Ag8CuSb3 (P3m1)

This crystal was built from Ag8CuIn3 (P3m1; itself made from Ag by substitution) by replacing In by Sb.

Method
The geometry is from r2SCAN (our DFT code, 500 eV cutoff) under symmetry constraints. Values from the hybrid HSE06 (our DFT code) and PBEsol (our DFT code) follow a separate relaxation.

Computing times, on virtual CPUs of a shared AMD EPYC server
Method | k-points | One run
r2SCAN (our DFT code) | 11×11×1 | 76 s on 1 CPU
r2SCAN (VASP) | 11×11×1 | not given
PBEsol (our DFT code) | 11×11×1 | 40 s on 1 CPU
r2SCAN+SOC (our DFT code) | 11×11×1 | 1.7 min on 2 CPUs
HISS (our DFT code) | 10×10×1 | 81 s on 6 CPUs
HSE06 (our DFT code) | 10×10×1 | 1.7 min on 6 CPUs
One run is the wall time to compute the 12-atom cell from scratch, at fixed geometry with those k-points, plus any analysis of its bands, orbitals and charges, which differs between methods.

A machine-learned potential finds that this structure, once disturbed, distorts and gains at least 12 meV per atom. HSE06 tends to make a metal's bands too wide and its moments too large, so a GGA is often nearer to measurement. The density of states is a broadened average over interpolated bands, and can be 20% or more from the value at the Fermi level itself.

Structure
data_Ag8CuSb3
_symmetry_space_group_name_H-M 'P3m1'
_symmetry_Int_Tables_number 156
_cell_length_a 3.101
_cell_length_b 3.101
_cell_length_c 28.535
_cell_angle_alpha 90
_cell_angle_beta 90
_cell_angle_gamma 120
loop_
_atom_site_label
_atom_site_fract_x
_atom_site_fract_y
_atom_site_fract_z
Cu1 0 0 0.3496
Ag1 0 0 0.9866
Ag2 0.6667 0.3333 0.2815
Ag3 0 0 0.4951
Ag4 0.3333 0.6667 0.417
Ag5 0.6667 0.3333 0.5733
Ag6 0 0 0.6512
Ag7 0 0 0.8298
Ag8 0.6667 0.3333 0.9081
Sb1 0 0 0.1961
Sb2 0.3333 0.6667 0.0713
Sb3 0.3333 0.6667 0.7403

Properties
Property | Method and value
Formation energy (eV/atom) | r2SCAN gives 0.205, HSE06 gives 0.152, PBEsol gives 0.169
Volume per atom (Å³) | r2SCAN gives 19.81, HSE06 gives 19.96, PBEsol gives 18.87
Density of states within 0.4 eV of E_F (states/eV per atom) | r2SCAN gives 0.34, HSE06 gives 0.30, PBEsol gives 0.35
Highest phonon at Γ (cm⁻¹) | PBEsol gives 207

It has no band gap in r2SCAN. It has none in HISS or HSE06 either. With 15×15×2 k-points in place of 11×11×1, r2SCAN gives a density of states within 0.4 eV of E_F of 0.31 states/eV per atom.

Stability
At 0 K, PBEsol finds a vibration that is very soft or unstable. In r2SCAN it is unstable against its elements.